Relaxed structures: TiGeSi

A uniaxial stress strained TiGeSi along [100]. Positive strain is tensile. Indices refer to the conventional cell of the ordered crystal (C2/c). The atoms and the rest of the lattice relaxed, so that the only stress is the imposed one.

TiGeSi (C2/c), +0.5% uniaxial strain along [100], relaxed in PBE (VASP):
{"group": "C2/c", "cell": {"a": 4.958, "b": 8.465, "c": 4.999, "beta": 119.59}, "sites": [["Ge", "4e", 0, 0.2062, 0.25], ["Si", "4e", 0, 0.462, 0.75], ["Ti", "4e", 0, 0.1239, 0.75]]}

TiGeSi (C2/c), +1% uniaxial strain along [100], relaxed in PBE (VASP):
{"group": "C2/c", "cell": {"a": 4.983, "b": 8.461, "c": 5.001, "beta": 119.75}, "sites": [["Ge", "4e", 0, 0.206, 0.25], ["Si", "4e", 0, 0.4617, 0.75], ["Ti", "4e", 0, 0.1241, 0.75]]}

TiGeSi (C2/c), +1.5% uniaxial strain along [100], relaxed in PBE (VASP):
{"group": "C2/c", "cell": {"a": 5.008, "b": 8.458, "c": 5.003, "beta": 119.9}, "sites": [["Ge", "4e", 0, 0.2058, 0.25], ["Si", "4e", 0, 0.4614, 0.75], ["Ti", "4e", 0, 0.1242, 0.75]]}

TiGeSi (C2/c), +1.5% uniaxial strain along [100], other dimensions held, relaxed in PBE (VASP):
{"group": "C2/c", "cell": {"a": 5.008, "b": 8.468, "c": 5.014, "beta": 119.8}, "sites": [["Ge", "4e", 0, 0.206, 0.25], ["Si", "4e", 0, 0.4614, 0.75], ["Ti", "4e", 0, 0.1241, 0.75]]}
